Tetragonal Y2LiSb4 from first principles

Y2LiSb4 was modelled from Y2ZnSb4 (P-4m2) by replacing Zn by Li.

Method
We optimised the atoms and lattice with plane-wave r2SCAN, keeping the symmetry. For comparison we relaxed it with PBEsol and the machine-learned potential PET-OMAD-S.

Computing times, on virtual CPUs of a shared AMD EPYC server
Method | k-points | One run
r2SCAN | 9×9×4 | 72 s on 1 CPU
PBEsol | 9×9×4 | 35 s on 1 CPU
HSE06 | 7×7×3 | 65 s on 4 CPUs
PET-OMAD-S | n/a | under 1 s on 1 CPU
One run is the wall time to compute the 7-atom cell from scratch, at fixed geometry with those k-points, plus any analysis of its bands, orbitals and charges, which differs between methods.

The resistivity is only the part that phonons cause in a perfect, ordered crystal, by the Boltzmann equation with harmonic phonons and no thermal expansion. In tests, half of 74 compounds measured 1.1 to 2 times r2SCAN's value, or 1.2 to 2.1 times PBEsol's, in part from their defects. A quarter measured more, carbides often several times as much, and a few about a third less than was computed. The mean over directions is the inverse of the mean conductivity, and is near a polycrystal's value.

Properties
Property | Method and value
Formation energy (eV/atom) | r2SCAN gives −0.824, PBEsol gives −0.752, PET-OMAD-S gives −0.747
Volume per atom (Å³) | r2SCAN gives 25.76, PBEsol gives 24.66, PET-OMAD-S gives 24.74
Resistivity from phonons at 300 K (mean over directions), in μΩ cm | r2SCAN gives 24.7, PBEsol gives 21.5
Bulk modulus (GPa) | PBEsol gives 60, PET-OMAD-S gives 57

It has no band gap in r2SCAN, and the states at the Fermi level are mainly Sb p and Y d. It has none in HSE06 either.

Stability
At 0 K, r2SCAN finds no imaginary vibration in a supercell of 126 atoms.

Structure
data_Y2LiSb4
_symmetry_space_group_name_H-M 'P-4m2'
_symmetry_Int_Tables_number 115
_cell_length_a 4.321
_cell_length_b 4.321
_cell_length_c 9.658
_cell_angle_alpha 90
_cell_angle_beta 90
_cell_angle_gamma 90
loop_
_atom_site_label
_atom_site_fract_x
_atom_site_fract_y
_atom_site_fract_z
Li1 0 0 0
Y1 0 0.5 0.2416
Sb1 0.5 0.5 0.5
Sb2 0 0 0.5
Sb3 0.5 0 0.1455